Relaxed structures: Pd2AgCuIn

One point defect at a time was put into Pd2AgCuIn: Ag vacancy; Ag-on-In antisite. The perfect cell has 35 atoms. Its lattice was held, and the atoms relaxed.

A neutral Ag vacancy in Pd2AgCuIn (R3m), 35-atom cell, relaxed in r2SCAN:
{"group": "R3", "cell": {"a": 7.739, "c": 32.667}, "sites": [["Ag", "9b", 0.0539, 0.2438, 0.6081], ["Ag", "9b", 0.141, 0.7158, 0.9394], ["Cu", "3a", 0, 0, 0.5444], ["Cu", "9b", 0.0442, 0.257, 0.2105], ["Cu", "9b", 0.1623, 0.7136, 0.5448], ["In", "3a", 0, 0, 0.1471], ["In", "9b", 0.0478, 0.2382, 0.8092], ["In", "9b", 0.1421, 0.7133, 0.1439], ["Pd", "3a", 0, 0, 0.3415], ["Pd", "3a", 0, 0, 0.743], ["Pd", "9b", 0.0464, 0.2368, 0.4101], ["Pd", "9b", 0.0481, 0.2343, 0.0086], ["Pd", "9b", 0.1411, 0.715, 0.3424], ["Pd", "9b", 0.1446, 0.7132, 0.7442]]}

A neutral Ag vacancy in Pd2AgCuIn (R3m), 35-atom cell, relaxed in PBEsol:
{"group": "R3", "cell": {"a": 7.651, "c": 32.541}, "sites": [["Ag", "9b", 0.0512, 0.243, 0.7504], ["Ag", "9b", 0.1404, 0.7161, 0.0832], ["Cu", "3a", 0, 0, 0.6872], ["Cu", "9b", 0.0449, 0.242, 0.3535], ["Cu", "9b", 0.1576, 0.7122, 0.6879], ["In", "3a", 0, 0, 0.2873], ["In", "9b", 0.0477, 0.2384, 0.9529], ["In", "9b", 0.1423, 0.7134, 0.2869], ["Pd", "3a", 0, 0, 0.4848], ["Pd", "3a", 0, 0, 0.886], ["Pd", "9b", 0.0465, 0.2376, 0.5527], ["Pd", "9b", 0.0471, 0.2341, 0.1514], ["Pd", "9b", 0.1422, 0.7144, 0.4852], ["Pd", "9b", 0.1429, 0.7139, 0.8863]]}

A neutral Ag-on-In antisite in Pd2AgCuIn (R3m), 35-atom cell, relaxed in r2SCAN:
{"group": "R3", "cell": {"a": 7.739, "c": 32.667}, "sites": [["Ag", "3a", 0, 0, 0.368], ["Ag", "3a", 0, 0, 0.579], ["Ag", "9b", 0.0516, 0.2378, 0.0369], ["Ag", "9b", 0.1444, 0.7144, 0.3684], ["Cu", "3a", 0, 0, 0.9714], ["Cu", "9b", 0.0549, 0.2618, 0.6395], ["Cu", "9b", 0.1389, 0.7177, 0.9714], ["In", "9b", 0.0536, 0.2446, 0.2387], ["In", "9b", 0.1412, 0.7195, 0.571], ["Pd", "3a", 0, 0, 0.1729], ["Pd", "3a", 0, 0, 0.7708], ["Pd", "9b", 0.0482, 0.2385, 0.839], ["Pd", "9b", 0.0491, 0.2382, 0.4375], ["Pd", "9b", 0.1422, 0.715, 0.7715], ["Pd", "9b", 0.147, 0.7151, 0.1721]]}

A neutral Ag-on-In antisite in Pd2AgCuIn (R3m), 35-atom cell, relaxed in PBEsol:
{"group": "R3", "cell": {"a": 7.651, "c": 32.541}, "sites": [["Ag", "3a", 0, 0, 0.1475], ["Ag", "3a", 0, 0, 0.9403], ["Ag", "9b", 0.049, 0.2378, 0.6076], ["Ag", "9b", 0.1429, 0.7141, 0.9407], ["Cu", "3a", 0, 0, 0.543], ["Cu", "9b", 0.0495, 0.2438, 0.211], ["Cu", "9b", 0.1417, 0.715, 0.5432], ["In", "9b", 0.0534, 0.2448, 0.8102], ["In", "9b", 0.1413, 0.7194, 0.1432], ["Pd", "3a", 0, 0, 0.3426], ["Pd", "3a", 0, 0, 0.744], ["Pd", "9b", 0.0479, 0.2384, 0.0091], ["Pd", "9b", 0.0484, 0.2385, 0.4102], ["Pd", "9b", 0.143, 0.7143, 0.3428], ["Pd", "9b", 0.1449, 0.7142, 0.7429]]}
